Relaxed structures: Sc4IrPtGa2

Biaxial strain was applied to Sc4IrPtGa2 in the (0001) plane. Positive strain is tensile. Indices refer to the conventional cell of the ordered crystal (R-3m). On the cubic axes of the simpler crystal in which Ir and Pt aren't told apart, (0001) is of the type {111}. The atoms and the rest of the lattice relaxed, so that the only stress is the imposed one.

Sc4IrPtGa2 (R-3m), -1.6% biaxial strain in the (0001) plane, relaxed in PBEsol (Quantum ESPRESSO):
{"group": "R-3m", "cell": {"a": 4.547, "c": 22.951}, "sites": [["Ga", "6c", 0, 0, 0.2505], ["Ir", "3a", 0, 0, 0], ["Pt", "3b", 0, 0, 0.5], ["Sc", "6c", 0, 0, 0.1246], ["Sc", "6c", 0, 0, 0.3738]]}

Sc4IrPtGa2 (R-3m), -0.8% biaxial strain in the (0001) plane, relaxed in PBEsol (Quantum ESPRESSO):
{"group": "R-3m", "cell": {"a": 4.584, "c": 22.784}, "sites": [["Ga", "6c", 0, 0, 0.2502], ["Ir", "3a", 0, 0, 0], ["Pt", "3b", 0, 0, 0.5], ["Sc", "6c", 0, 0, 0.1243], ["Sc", "6c", 0, 0, 0.374]]}

Sc4IrPtGa2 (R-3m), +0.8% biaxial strain in the (0001) plane, relaxed in PBEsol (Quantum ESPRESSO):
{"group": "R-3m", "cell": {"a": 4.658, "c": 22.504}, "sites": [["Ga", "6c", 0, 0, 0.25], ["Ir", "3a", 0, 0, 0], ["Pt", "3b", 0, 0, 0.5], ["Sc", "6c", 0, 0, 0.1237], ["Sc", "6c", 0, 0, 0.3744]]}

Sc4IrPtGa2 (R-3m), +1.6% biaxial strain in the (0001) plane, relaxed in PBEsol (Quantum ESPRESSO):
{"group": "R-3m", "cell": {"a": 4.695, "c": 22.377}, "sites": [["Ga", "6c", 0, 0, 0.2499], ["Ir", "3a", 0, 0, 0], ["Pt", "3b", 0, 0, 0.5], ["Sc", "6c", 0, 0, 0.1234], ["Sc", "6c", 0, 0, 0.3746]]}

Sc4IrPtGa2 (R-3m), +1.6% biaxial strain in the (0001) plane, other dimensions held, relaxed in PBEsol (Quantum ESPRESSO):
{"group": "R-3m", "cell": {"a": 4.695, "c": 22.638}, "sites": [["Ga", "6c", 0, 0, 0.25], ["Ir", "3a", 0, 0, 0], ["Pt", "3b", 0, 0, 0.5], ["Sc", "6c", 0, 0, 0.1236], ["Sc", "6c", 0, 0, 0.3743]]}
